Relaxed structures from a DFT study of interstitial Au in Si (Fd-3m)

They can include metastable forms and reference structures, such as a clean host or a free molecule. Learned potentials proposed many of the starting structures, and made any amorphous part.

A periodic cell (AuSi54, charge -1), relaxed in HSE06:
55
Lattice="8.1665 -8.1665 0 8.1665 0 8.1665 0 -8.1665 8.1665" pbc="T T T"
Si 7.488 -6.126 2.024
Si 4.765 -3.402 2.025
Si 1.995 -0.727 1.982
Si 8.846 -10.21 3.425
Si 6.126 -7.487 3.392
Si 3.403 -4.763 3.393
Si 4.765 -6.125 4.748
Si 7.487 -8.845 4.762
Si 10.177 -6.11 4.766
Si 2.043 -3.404 4.763
Si 7.488 -3.405 4.753
Si 4.781 -0.719 4.761
Si 8.852 -12.937 6.127
Si 6.122 -10.201 6.129
Si 11.575 -10.216 6.128
Si 3.403 -7.484 6.124
Si 8.845 -7.484 6.129
Si 6.126 -4.765 6.123
Si 7.483 -11.573 7.478
Si 4.77 -8.841 7.477
Si 10.217 -8.844 7.478
Si 2.047 -6.119 7.479
Si 7.484 -6.131 7.479
Si 12.928 -6.123 7.482
Si 4.758 -3.41 7.48
Si 10.121 -3.31 7.547
Si 7.563 -0.757 7.535
Si 8.852 -15.643 8.844
Si 6.118 -12.94 8.845
Si 11.573 -12.937 8.849
Si 3.414 -10.199 8.847
Si 8.85 -10.209 8.847
Si 14.278 -10.213 8.846
Si 6.125 -7.487 8.847
Si 11.577 -7.477 8.845
Si 8.84 -4.778 8.849
Si 10.21 -11.569 10.207
Si 7.49 -8.85 10.207
Si 12.93 -8.847 10.19
Si 4.763 -6.133 10.176
Si 10.21 -6.124 10.19
Si 7.521 -3.363 10.158
Si 11.486 -15.74 11.521
Si 14.367 -12.86 11.524
Si 8.84 -12.933 11.567
Si 6.128 -10.223 11.567
Si 11.57 -10.197 11.569
Si 8.862 -7.488 11.568
Si 12.91 -11.532 12.938
Si 10.214 -8.846 12.918
Si 7.523 -6.147 12.93
Au 12.905 -14.284 12.96
Si 8.847 -10.202 14.284
Si 14.369 -15.736 14.385
Si 11.471 -12.841 14.402

A periodic cell (AuSi54, charge +3), relaxed in HSE06:
55
Lattice="8.1665 -8.1665 0 8.1665 0 8.1665 0 -8.1665 8.1665" pbc="T T T"
Si 7.462 -6.123 2.037
Si 4.757 -3.409 2.041
Si 2.045 -0.705 2.041
Si 8.869 -10.213 3.41
Si 6.12 -7.465 3.408
Si 3.408 -4.76 3.407
Si 7.53 -8.803 4.729
Si 10.245 -6.086 4.719
Si 4.753 -6.12 4.768
Si 2.048 -3.416 4.768
Si 7.46 -3.398 4.76
Si 4.77 -0.709 4.759
Si 8.862 -12.922 6.137
Si 11.563 -10.209 6.103
Si 6.197 -10.137 6.104
Si 3.413 -7.472 6.138
Si 8.888 -7.444 6.077
Si 6.124 -4.769 6.102
Si 10.251 -8.794 7.444
Si 7.54 -6.082 7.444
Si 7.468 -11.58 7.476
Si 4.753 -8.864 7.477
Si 1.967 -6.199 7.51
Si 12.936 -6.127 7.511
Si 4.777 -3.39 7.45
Si 10.209 -3.4 7.511
Si 7.444 -0.724 7.537
Si 11.544 -12.958 8.673
Si 8.817 -10.127 8.712
Si 6.207 -7.515 8.713
Si 6.117 -12.92 8.847
Si 3.412 -10.216 8.846
Si 8.802 -15.7 8.886
Si 14.254 -10.249 8.895
Si 11.563 -7.46 8.854
Si 8.873 -4.771 8.855
Si 10.013 -11.454 10.222
Si 7.486 -8.846 10.22
Si 12.931 -8.801 10.21
Si 4.876 -6.319 10.222
Si 10.215 -6.119 10.233
Si 7.534 -3.404 10.214
Au 12.247 -12.253 10.887
Si 6.117 -10.217 11.548
Si 11.568 -15.701 11.57
Si 14.483 -13.044 11.561
Si 8.798 -12.931 11.567
Si 11.456 -10.018 11.559
Si 8.846 -7.49 11.56
Si 12.957 -11.547 13.103
Si 10.126 -8.82 13.067
Si 7.515 -6.21 13.066
Si 14.248 -15.708 14.336
Si 11.557 -12.944 14.329
Si 8.793 -10.253 14.337

A periodic cell (AuSi54, charge +2, net moment 1 μB), relaxed in HSE06:
55
Lattice="8.1665 -8.1665 0 8.1665 0 8.1665 0 -8.1665 8.1665" pbc="T T T"
Si 7.465 -6.125 2.035
Si 4.759 -3.406 2.04
Si 2.043 -0.702 2.04
Si 8.867 -10.212 3.413
Si 6.122 -7.467 3.409
Si 3.406 -4.764 3.407
Si 7.534 -8.798 4.734
Si 10.253 -6.076 4.718
Si 4.749 -6.127 4.766
Si 2.043 -3.42 4.766
Si 7.463 -3.402 4.754
Si 4.765 -0.705 4.755
Si 8.845 -12.932 6.13
Si 11.564 -10.213 6.107
Si 6.212 -10.119 6.14
Si 3.402 -7.492 6.129
Si 8.896 -7.436 6.083
Si 6.119 -4.768 6.106
Si 10.25 -8.796 7.443
Si 7.536 -6.082 7.443
Si 7.487 -11.57 7.483
Si 4.763 -8.845 7.485
Si 1.952 -6.217 7.473
Si 12.935 -6.122 7.507
Si 4.757 -3.409 7.453
Si 10.213 -3.402 7.507
Si 7.436 -0.733 7.531
Si 11.503 -12.983 8.677
Si 8.828 -10.121 8.744
Si 6.206 -7.497 8.747
Si 6.123 -12.916 8.849
Si 3.415 -10.209 8.848
Si 8.799 -15.704 8.88
Si 14.245 -10.259 8.895
Si 11.568 -7.464 8.858
Si 8.869 -4.767 8.86
Si 10.036 -11.506 10.162
Si 7.489 -8.841 10.207
Si 12.93 -8.81 10.214
Si 4.829 -6.293 10.176
Si 10.21 -6.125 10.23
Si 7.525 -3.408 10.22
Au 12.251 -12.25 10.886
Si 6.122 -10.211 11.55
Si 11.569 -15.692 11.566
Si 14.462 -12.995 11.62
Si 8.807 -12.928 11.56
Si 11.504 -10.043 11.606
Si 8.844 -7.495 11.572
Si 10.125 -8.839 13.033
Si 7.503 -6.215 13.036
Si 12.996 -11.52 13.101
Si 14.248 -15.706 14.338
Si 11.576 -12.927 14.326
Si 8.796 -10.254 14.338

A periodic cell (AuSi54, charge +1), relaxed in DD-RSH-CAM:
55
Lattice="8.1665 -8.1665 0 8.1665 0 8.1665 0 -8.1665 8.1665" pbc="T T T"
Si 7.437 -6.06 1.999
Si 4.742 -3.377 2.081
Si 1.959 -0.59 2.063
Si 8.852 -10.196 3.417
Si 6.1 -7.427 3.378
Si 3.397 -4.744 3.442
Si 7.533 -8.736 4.683
Si 10.123 -6.146 4.679
Si 4.764 -6.095 4.778
Si 2.04 -3.38 4.785
Si 7.465 -3.396 4.778
Si 4.749 -0.671 4.785
Si 6.289 -10.084 6.087
Si 8.856 -12.904 6.158
Si 11.565 -10.197 6.153
Si 8.851 -7.465 6.15
Si 3.43 -7.444 6.164
Si 6.118 -4.749 6.158
Si 7.503 -11.524 7.485
Si 10.209 -8.832 7.497
Si 2.05 -6.098 7.498
Si 7.481 -6.115 7.501
Si 12.898 -6.135 7.494
Si 4.759 -3.389 7.502
Si 7.467 -0.68 7.499
Si 4.869 -8.668 7.561
Si 10.023 -3.513 7.577
Si 8.799 -15.597 8.828
Si 6.073 -12.866 8.815
Si 11.574 -12.915 8.869
Si 8.858 -10.191 8.869
Si 14.284 -10.207 8.87
Si 11.563 -7.485 8.876
Si 3.331 -10.151 9.011
Si 6.214 -7.434 8.976
Si 8.782 -4.849 8.989
Si 10.215 -11.551 10.21
Si 12.931 -8.836 10.209
Si 4.756 -6.108 10.236
Si 7.527 -8.866 10.279
Si 10.226 -6.159 10.281
Si 7.465 -3.387 10.25
Si 8.803 -12.888 11.543
Si 11.566 -15.651 11.581
Si 14.368 -13.013 11.59
Si 6.108 -10.2 11.608
Si 11.591 -10.208 11.562
Si 8.892 -7.529 11.659
Si 13.022 -11.591 12.793
Si 10.256 -8.892 13.009
Si 7.53 -6.162 12.999
Si 14.272 -15.655 14.325
Si 11.45 -13.085 14.28
Si 8.812 -10.234 14.337
Au 12.187 -10.833 14.934

A periodic cell (AuSi54, net moment 1 μB), relaxed in DD-RSH-CAM:
55
Lattice="8.1665 -8.1665 0 8.1665 0 8.1665 0 -8.1665 8.1665" pbc="T T T"
Si 2.004 -0.651 1.98
Si 7.449 -6.105 2.055
Si 4.652 -3.297 2.07
Si 8.816 -10.169 3.35
Si 6.122 -7.491 3.414
Si 3.396 -4.776 3.39
Si 4.759 -6.123 4.747
Si 7.474 -3.41 4.75
Si 2.086 -3.308 4.651
Si 4.663 -0.731 4.65
Si 7.478 -8.85 4.756
Si 10.198 -6.128 4.756
Si 9.001 -12.832 6.043
Si 6.131 -10.208 6.132
Si 11.564 -10.209 6.136
Si 3.421 -7.492 6.122
Si 8.838 -7.49 6.122
Si 6.12 -4.772 6.117
Au 7.157 -13.97 7.162
Si 2.085 -6.107 7.449
Si 7.524 -11.475 7.512
Si 10.198 -8.853 7.478
Si 4.771 -8.85 7.47
Si 12.823 -6.178 7.516
Si 7.481 -6.128 7.471
Si 4.762 -3.412 7.472
Si 10.2 -3.42 7.47
Si 7.455 -0.733 7.452
Si 8.794 -15.611 8.799
Si 3.353 -10.169 8.816
Si 6.124 -7.488 8.84
Si 8.84 -4.775 8.843
Si 11.58 -12.935 8.852
Si 8.886 -10.195 8.898
Si 14.282 -10.229 8.853
Si 11.54 -7.543 8.898
Si 6.02 -12.853 8.997
Si 10.224 -11.593 10.226
Si 12.939 -8.875 10.228
Si 7.483 -8.843 10.199
Si 4.771 -6.124 10.194
Si 10.196 -6.136 10.201
Si 7.475 -3.419 10.194
Si 11.52 -15.631 11.518
Si 8.836 -12.942 11.579
Si 14.3 -12.95 11.565
Si 6.125 -10.211 11.559
Si 11.587 -10.241 11.602
Si 8.883 -7.535 11.563
Si 7.516 -6.162 12.836
Si 10.226 -8.876 12.947
Si 12.952 -11.603 12.951
Si 14.18 -15.813 14.219
Si 11.558 -12.951 14.301
Si 8.84 -10.236 14.29

A periodic cell (AuSi54, charge -1), relaxed in DD-RSH-CAM:
55
Lattice="8.1665 -8.1665 0 8.1665 0 8.1665 0 -8.1665 8.1665" pbc="T T T"
Si 7.488 -6.126 2.024
Si 4.765 -3.402 2.025
Si 1.995 -0.727 1.982
Si 8.846 -10.21 3.425
Si 6.126 -7.487 3.392
Si 3.403 -4.763 3.393
Si 4.765 -6.125 4.748
Si 7.487 -8.845 4.762
Si 10.177 -6.11 4.766
Si 2.043 -3.404 4.763
Si 7.488 -3.405 4.753
Si 4.781 -0.719 4.761
Si 8.852 -12.937 6.127
Si 6.122 -10.201 6.129
Si 11.575 -10.216 6.128
Si 3.403 -7.484 6.124
Si 8.845 -7.484 6.129
Si 6.126 -4.765 6.123
Si 7.483 -11.573 7.478
Si 4.77 -8.841 7.477
Si 10.217 -8.844 7.478
Si 2.047 -6.119 7.479
Si 7.484 -6.131 7.479
Si 12.928 -6.123 7.482
Si 4.758 -3.41 7.48
Si 10.121 -3.31 7.547
Si 7.563 -0.757 7.535
Si 8.852 -15.643 8.844
Si 6.118 -12.94 8.845
Si 11.573 -12.937 8.849
Si 3.414 -10.199 8.847
Si 8.85 -10.209 8.847
Si 14.278 -10.213 8.846
Si 6.125 -7.487 8.847
Si 11.577 -7.477 8.845
Si 8.84 -4.778 8.849
Si 10.21 -11.569 10.207
Si 7.49 -8.85 10.207
Si 12.93 -8.847 10.19
Si 4.763 -6.133 10.176
Si 10.21 -6.124 10.19
Si 7.521 -3.363 10.158
Si 11.486 -15.74 11.521
Si 14.367 -12.86 11.524
Si 8.84 -12.933 11.567
Si 6.128 -10.223 11.567
Si 11.57 -10.197 11.569
Si 8.862 -7.488 11.568
Si 12.91 -11.532 12.938
Si 10.214 -8.846 12.918
Si 7.523 -6.147 12.93
Au 12.905 -14.284 12.96
Si 8.847 -10.202 14.284
Si 14.369 -15.736 14.385
Si 11.471 -12.841 14.402

A periodic cell (AuSi54, charge +3), relaxed in DD-RSH-CAM:
55
Lattice="8.1665 -8.1665 0 8.1665 0 8.1665 0 -8.1665 8.1665" pbc="T T T"
Si 7.462 -6.123 2.038
Si 4.757 -3.409 2.041
Si 2.046 -0.704 2.042
Si 8.869 -10.214 3.409
Si 6.119 -7.465 3.407
Si 3.408 -4.76 3.407
Si 7.532 -8.801 4.729
Si 10.248 -6.084 4.718
Si 4.753 -6.12 4.769
Si 2.048 -3.415 4.769
Si 7.461 -3.399 4.758
Si 4.768 -0.708 4.758
Si 8.861 -12.922 6.136
Si 11.564 -10.209 6.103
Si 6.201 -10.133 6.108
Si 3.413 -7.473 6.137
Si 8.891 -7.442 6.075
Si 6.124 -4.768 6.103
Si 10.252 -8.792 7.444
Si 7.541 -6.081 7.444
Si 7.469 -11.581 7.477
Si 4.753 -8.863 7.478
Si 1.963 -6.203 7.506
Si 12.935 -6.126 7.51
Si 4.773 -3.394 7.454
Si 10.209 -3.402 7.51
Si 7.442 -0.726 7.538
Si 11.537 -12.965 8.672
Si 8.814 -10.124 8.71
Si 6.21 -7.517 8.711
Si 6.116 -12.92 8.846
Si 3.412 -10.216 8.846
Si 8.8 -15.702 8.886
Si 14.251 -10.251 8.896
Si 11.564 -7.461 8.856
Si 8.872 -4.769 8.857
Si 10.014 -11.452 10.213
Si 7.487 -8.846 10.219
Si 12.928 -8.805 10.215
Si 4.879 -6.317 10.213
Si 10.215 -6.12 10.233
Si 7.53 -3.407 10.218
Au 12.247 -12.253 10.887
Si 6.118 -10.216 11.547
Si 11.571 -15.697 11.566
Si 14.482 -13.046 11.57
Si 8.802 -12.928 11.562
Si 11.454 -10.019 11.568
Si 8.846 -7.491 11.56
Si 12.964 -11.54 13.104
Si 10.123 -8.818 13.069
Si 7.518 -6.213 13.068
Si 14.247 -15.709 14.336
Si 11.561 -12.94 14.326
Si 8.792 -10.254 14.337

A periodic cell (AuSi54, charge +2, net moment 1 μB), relaxed in DD-RSH-CAM:
55
Lattice="8.1665 -8.1665 0 8.1665 0 8.1665 0 -8.1665 8.1665" pbc="T T T"
Si 7.465 -6.121 2.04
Si 4.761 -3.408 2.043
Si 2.044 -0.702 2.04
Si 8.867 -10.214 3.41
Si 6.122 -7.467 3.409
Si 3.405 -4.762 3.407
Si 7.54 -8.794 4.734
Si 10.263 -6.068 4.712
Si 7.46 -3.404 4.748
Si 4.747 -6.127 4.768
Si 2.04 -3.421 4.77
Si 4.762 -0.705 4.752
Si 8.841 -12.936 6.13
Si 11.567 -10.215 6.106
Si 6.219 -10.11 6.143
Si 3.399 -7.496 6.126
Si 8.903 -7.427 6.077
Si 6.118 -4.766 6.104
Si 10.256 -8.79 7.438
Si 7.543 -6.075 7.44
Si 7.49 -11.568 7.484
Si 4.764 -8.841 7.487
Si 1.944 -6.228 7.472
Si 12.931 -6.121 7.507
Si 4.753 -3.415 7.458
Si 10.214 -3.403 7.51
Si 7.429 -0.742 7.536
Si 11.496 -12.99 8.678
Si 8.832 -10.112 8.739
Si 6.213 -7.491 8.742
Si 6.125 -12.916 8.845
Si 3.418 -10.209 8.848
Si 8.789 -15.71 8.883
Si 14.236 -10.267 8.902
Si 11.569 -7.463 8.862
Si 8.872 -4.766 8.866
Si 10.043 -11.504 10.148
Si 7.489 -8.836 10.201
Si 12.925 -8.815 10.222
Si 4.83 -6.286 10.164
Si 10.208 -6.129 10.238
Si 7.519 -3.413 10.226
Au 12.251 -12.25 10.885
Si 6.124 -10.206 11.544
Si 11.574 -15.687 11.558
Si 14.456 -12.996 11.633
Si 8.815 -12.922 11.554
Si 11.504 -10.05 11.617
Si 8.841 -7.5 11.577
Si 10.118 -8.846 13.036
Si 7.501 -6.224 13.04
Si 13.004 -11.514 13.099
Si 14.243 -15.712 14.341
Si 11.579 -12.92 14.322
Si 8.79 -10.261 14.34
